Relaxed structures: SrPtCuAs2

One point defect at a time was put into SrPtCuAs2: Cu vacancy; Cu interstitial; As interstitial. The perfect cell has 30 atoms. Its lattice was held, and the atoms relaxed.

A neutral Cu vacancy in SrPtCuAs2 (P4/nmm), 30-atom cell, relaxed in r2SCAN:
{"group": "C222", "cell": {"a": 6.217, "b": 18.65, "c": 10.104}, "sites": [["As", "2c", 0, 0.5, 0.5], ["As", "2d", 0, 0, 0.5], ["As", "4h", 0, 0.1654, 0.5], ["As", "4h", 0, 0.3333, 0.5], ["As", "4k", 0.25, 0.25, 0.8682], ["As", "8l", 0.2363, 0.4112, 0.1263], ["Cu", "2b", 0, 0.5, 0], ["Cu", "4g", 0, 0.1689, 0], ["Cu", "4g", 0, 0.3272, 0], ["Pt", "4k", 0.25, 0.25, 0.6195], ["Pt", "8l", 0.2471, 0.4166, 0.377], ["Sr", "4k", 0.25, 0.25, 0.2492], ["Sr", "8l", 0.243, 0.0811, 0.764]]}

A neutral Cu vacancy in SrPtCuAs2 (P4/nmm), 30-atom cell, relaxed in PBEsol:
{"group": "C222", "cell": {"a": 6.15, "b": 18.451, "c": 10.07}, "sites": [["As", "2c", 0, 0.5, 0.5], ["As", "2d", 0, 0, 0.5], ["As", "4h", 0, 0.1653, 0.5], ["As", "4h", 0, 0.3337, 0.5], ["As", "4k", 0.25, 0.25, 0.8691], ["As", "8l", 0.2379, 0.4117, 0.124], ["Cu", "2b", 0, 0.5, 0], ["Cu", "4g", 0, 0.1691, 0], ["Cu", "4g", 0, 0.327, 0], ["Pt", "4k", 0.25, 0.25, 0.622], ["Pt", "8l", 0.2473, 0.4167, 0.3732], ["Sr", "4k", 0.25, 0.25, 0.2487], ["Sr", "8l", 0.2443, 0.0815, 0.7638]]}

A neutral Cu interstitial in SrPtCuAs2 (P4/nmm), 30-atom cell, relaxed in r2SCAN:
31
Lattice="4.3959 4.3959 0 -4.3959 8.7917 0 0 0 10.1041" pbc="T T T"
Cu 0.011 4.447 0.001
Cu 4.391 4.397 0.011
Cu -0.02 8.742 0.001
As 0.032 2.263 1.265
As -0.003 6.594 1.331
As -0.039 10.925 1.265
Cu 2.194 2.198 2.405
Sr 2.23 4.814 2.528
Sr -2.237 8.374 2.529
Sr 2.194 8.792 2.531
Pt 0.056 2.251 3.855
Pt -0.004 6.594 3.899
Pt -0.064 10.937 3.855
As 4.392 4.396 5.029
As 0.016 4.419 5.099
As -2.25 6.565 5.089
As 2.242 6.623 5.089
As -0.024 8.769 5.1
As 2.194 2.198 5.152
Pt 2.225 4.418 6.298
Pt -2.233 8.77 6.298
Pt 2.194 8.792 6.291
Sr -0.004 2.208 7.637
Sr -0.004 6.594 7.564
Sr -0.004 10.98 7.637
As 2.21 4.416 8.819
As -2.219 8.771 8.819
As 2.193 8.792 8.816
Cu 2.194 2.197 10.039
Cu -2.051 6.556 10.024
Cu 2.045 6.631 10.024

A neutral Cu interstitial in SrPtCuAs2 (P4/nmm), 30-atom cell, relaxed in PBEsol:
31
Lattice="4.3489 4.3489 0 -4.3489 8.6978 0 0 0 10.0699" pbc="T T T"
Cu 4.345 4.354 0.015
As 0.013 2.241 1.242
As -0.021 10.812 1.241
As -0.003 6.526 1.316
Cu 2.17 2.175 2.373
Sr 2.203 4.76 2.522
Sr -2.21 8.287 2.522
Sr 2.171 8.698 2.516
Pt 0.048 2.229 3.805
Pt -0.056 10.818 3.804
Pt -0.004 6.524 3.852
As 4.345 4.349 5.011
As 2.171 2.174 5.128
As 0.014 4.369 5.086
As -2.221 6.494 5.072
As 2.213 6.552 5.073
As -0.022 8.678 5.086
Pt 2.202 4.371 6.309
Pt -2.21 8.675 6.309
Pt 2.171 8.698 6.307
Sr -0.003 2.184 7.615
Sr -0.004 6.523 7.556
Sr -0.005 10.863 7.616
As 2.186 4.365 8.798
As -2.193 8.677 8.798
As 2.17 8.696 8.799
Cu 2.169 2.169 9.993
Cu -2.061 6.488 10.01
Cu 2.055 6.552 10.01
Cu 0.012 4.405 10.068
Cu -0.02 8.648 10.069

A neutral As interstitial in SrPtCuAs2 (P4/nmm), 30-atom cell, relaxed in r2SCAN:
{"group": "Cmm2", "cell": {"a": 6.217, "b": 18.65, "c": 10.104}, "sites": [["As", "2a", 0, 0, 0.1398], ["As", "4c", 0.25, 0.25, 0.5055], ["As", "4d", 0.1817, 0.5, 0.8989], ["As", "4e", 0, 0.1799, 0.8688], ["As", "4e", 0, 0.3328, 0.1341], ["As", "8f", 0.2444, 0.4171, 0.5035], ["Cu", "4c", 0.25, 0.25, 0.0059], ["Cu", "8f", 0.204, 0.1033, 0.016], ["Pt", "2a", 0, 0, 0.3832], ["Pt", "2b", 0, 0.5, 0.6481], ["Pt", "4e", 0, 0.167, 0.6231], ["Pt", "4e", 0, 0.3339, 0.3868], ["Sr", "2a", 0, 0, 0.7083], ["Sr", "2b", 0, 0.5, 0.2322], ["Sr", "4e", 0, 0.1701, 0.2644], ["Sr", "4e", 0, 0.3388, 0.7628]]}

A neutral As interstitial in SrPtCuAs2 (P4/nmm), 30-atom cell, relaxed in PBEsol:
{"group": "Cmm2", "cell": {"a": 6.15, "b": 18.451, "c": 10.07}, "sites": [["As", "2a", 0, 0, 0.1374], ["As", "4c", 0.25, 0.25, 0.5053], ["As", "4d", 0.1848, 0.5, 0.899], ["As", "4e", 0, 0.1799, 0.8692], ["As", "4e", 0, 0.3326, 0.1337], ["As", "8f", 0.2436, 0.4174, 0.5033], ["Cu", "4c", 0.25, 0.25, 0.0068], ["Cu", "8f", 0.2051, 0.1038, 0.0171], ["Pt", "2a", 0, 0, 0.38], ["Pt", "2b", 0, 0.5, 0.6525], ["Pt", "4e", 0, 0.1668, 0.6261], ["Pt", "4e", 0, 0.3339, 0.3833], ["Sr", "2a", 0, 0, 0.7069], ["Sr", "2b", 0, 0.5, 0.2298], ["Sr", "4e", 0, 0.17, 0.2643], ["Sr", "4e", 0, 0.3387, 0.7633]]}
